Relaxed structures: Na2CuF4

Biaxial strain was applied to Na2CuF4 in the (100) plane. Positive strain is tensile. The atoms and the rest of the lattice relaxed, so that the only stress is the imposed one.

Na2CuF4 (P21/c), -1.5% biaxial strain in the (100) plane, spin-polarized, relaxed in PBEsol (VASP):
{"group": "P2_1/c", "cell": {"a": 3.343, "b": 9.078, "c": 5.546, "beta": 92.53}, "sites": [["Cu", "2a", 0, 0, 0], ["F", "4e", 0.013, 0.6938, 0.6264], ["F", "4e", 0.4222, 0.0509, 0.2334], ["Na", "4e", 0.4817, 0.1832, 0.5849]]}

Na2CuF4 (P21/c), -0.75% biaxial strain in the (100) plane, spin-polarized, relaxed in PBEsol (VASP):
{"group": "P2_1/c", "cell": {"a": 3.322, "b": 9.147, "c": 5.588, "beta": 92.65}, "sites": [["Cu", "2a", 0, 0, 0], ["F", "4e", 0.0128, 0.6929, 0.6253], ["F", "4e", 0.4212, 0.0507, 0.2343], ["Na", "4e", 0.4816, 0.1828, 0.5848]]}

Na2CuF4 (P21/c), +0.75% biaxial strain in the (100) plane, spin-polarized, relaxed in PBEsol (VASP):
{"group": "P2_1/c", "cell": {"a": 3.282, "b": 9.285, "c": 5.673, "beta": 92.94}, "sites": [["Cu", "2a", 0, 0, 0], ["F", "4e", 0.0124, 0.691, 0.6229], ["F", "4e", 0.4189, 0.05, 0.2359], ["Na", "4e", 0.4813, 0.1821, 0.5844]]}

Na2CuF4 (P21/c), +1.5% biaxial strain in the (100) plane, spin-polarized, relaxed in PBEsol (VASP):
{"group": "P2_1/c", "cell": {"a": 3.262, "b": 9.355, "c": 5.715, "beta": 93.09}, "sites": [["Cu", "2a", 0, 0, 0], ["F", "4e", 0.0122, 0.6902, 0.6214], ["F", "4e", 0.4172, 0.0496, 0.2369], ["Na", "4e", 0.4811, 0.1817, 0.5845]]}

Na2CuF4 (P21/c), +1.5% biaxial strain in the (100) plane, other dimensions held, spin-polarized, relaxed in PBEsol (VASP):
{"group": "P2_1/c", "cell": {"a": 3.302, "b": 9.355, "c": 5.715, "beta": 92.85}, "sites": [["Cu", "2a", 0, 0, 0], ["F", "4e", 0.0122, 0.6901, 0.6215], ["F", "4e", 0.4132, 0.0497, 0.2357], ["Na", "4e", 0.4813, 0.1822, 0.585]]}
